Relaxed structures: RuCoNiSi6

In RuCoNiSi6, every Ru atom was replaced by Os, Ir or Pt. Each began in the structure of RuCoNiSi6, and the atoms and the lattice relaxed within its symmetry.

IrCoNiSi6 (Imm2), relaxed in LDA (VASP):
{"group": "Imm2", "cell": {"a": 3.809, "b": 5.508, "c": 11.464}, "sites": [["Co", "2a", 0, 0, 0.9974], ["Ir", "2a", 0, 0, 0.6672], ["Ni", "2a", 0, 0, 0.3356], ["Si", "4d", 0, 0.2273, 0.1642], ["Si", "4d", 0, 0.2574, 0.8406], ["Si", "4d", 0, 0.2641, 0.4951]]}
